Relaxed structures: Zr3Co2In3

In Zr3Co2In3, every Zr atom was replaced by Ti, Nb, Hf or Ta. Each began in the structure of Zr3Co2In3, and the atoms and the lattice relaxed within its symmetry.

Zr3Co2In3 (P-62m), relaxed in HSE06:
{"group": "P-62m", "cell": {"a": 7.311, "c": 3.22}, "sites": [["Co", "2d", "1/3", "2/3", 0.5], ["In", "3g", 0, 0.2346, 0.5], ["Zr", "3f", 0, 0.5767, 0]]}

Ti3Co2In3 (P-62m), relaxed in PBEsol:
{"group": "P-62m", "cell": {"a": 6.998, "c": 3.033}, "sites": [["Co", "2d", "1/3", "2/3", 0.5], ["In", "3g", 0, 0.2398, 0.5], ["Ti", "3f", 0, 0.5775, 0]]}

Ti3Co2In3 (P-62m), relaxed in HSE06:
{"group": "P-62m", "cell": {"a": 7.065, "c": 3.006}, "sites": [["Co", "2d", "1/3", "2/3", 0.5], ["In", "3g", 0, 0.2392, 0.5], ["Ti", "3f", 0, 0.5773, 0]]}

Nb3Co2In3 (P-62m), spin-polarized, relaxed in PBEsol:
{"group": "P-62m", "cell": {"a": 7.144, "c": 3.034}, "sites": [["Co", "2d", "1/3", "2/3", 0.5], ["In", "3g", 0, 0.2393, 0.5], ["Nb", "3f", 0, 0.586, 0]]}

Nb3Co2In3 (P-62m), spin-polarized, relaxed in HSE06:
{"group": "P-62m", "cell": {"a": 7.194, "c": 3.087}, "sites": [["Co", "2d", "1/3", "2/3", 0.5], ["In", "3g", 0, 0.2392, 0.5], ["Nb", "3f", 0, 0.5846, 0]]}

Hf3Co2In3 (P-62m), relaxed in PBEsol:
{"group": "P-62m", "cell": {"a": 7.164, "c": 3.233}, "sites": [["Co", "2d", "1/3", "2/3", 0.5], ["Hf", "3f", 0, 0.5751, 0], ["In", "3g", 0, 0.2354, 0.5]]}

Hf3Co2In3 (P-62m), relaxed in HSE06:
{"group": "P-62m", "cell": {"a": 7.284, "c": 3.191}, "sites": [["Co", "2d", "1/3", "2/3", 0.5], ["Hf", "3f", 0, 0.5767, 0], ["In", "3g", 0, 0.2347, 0.5]]}

Ta3Co2In3 (P-62m), spin-polarized, relaxed in PBEsol:
{"group": "P-62m", "cell": {"a": 7.161, "c": 3.006}, "sites": [["Co", "2d", "1/3", "2/3", 0.5], ["In", "3g", 0, 0.2389, 0.5], ["Ta", "3f", 0, 0.5864, 0]]}

Ta3Co2In3 (P-62m), spin-polarized, relaxed in HSE06:
{"group": "P-62m", "cell": {"a": 7.196, "c": 3.066}, "sites": [["Co", "2d", "1/3", "2/3", 0.5], ["In", "3g", 0, 0.2389, 0.5], ["Ta", "3f", 0, 0.5847, 0]]}

Ti3Co2In3 (P-62m), held on the lattice of Zr3Co2In3, relaxed in r2SCAN:
{"group": "P-62m", "cell": {"a": 7.258, "c": 3.297}, "sites": [["Co", "2d", "1/3", "2/3", 0.5], ["In", "3g", 0, 0.2434, 0.5], ["Ti", "3f", 0, 0.5718, 0]]}

Ti3Co2In3 (P-62m), held on the lattice of Zr3Co2In3, relaxed in PBEsol:
{"group": "P-62m", "cell": {"a": 7.188, "c": 3.277}, "sites": [["Co", "2d", "1/3", "2/3", 0.5], ["In", "3g", 0, 0.2438, 0.5], ["Ti", "3f", 0, 0.5729, 0]]}

Ti3Co2In3 (P-62m), held on the lattice of Zr3Co2In3, relaxed in HSE06:
{"group": "P-62m", "cell": {"a": 7.312, "c": 3.22}, "sites": [["Co", "2d", "1/3", "2/3", 0.5], ["In", "3g", 0, 0.2425, 0.5], ["Ti", "3f", 0, 0.5727, 0]]}
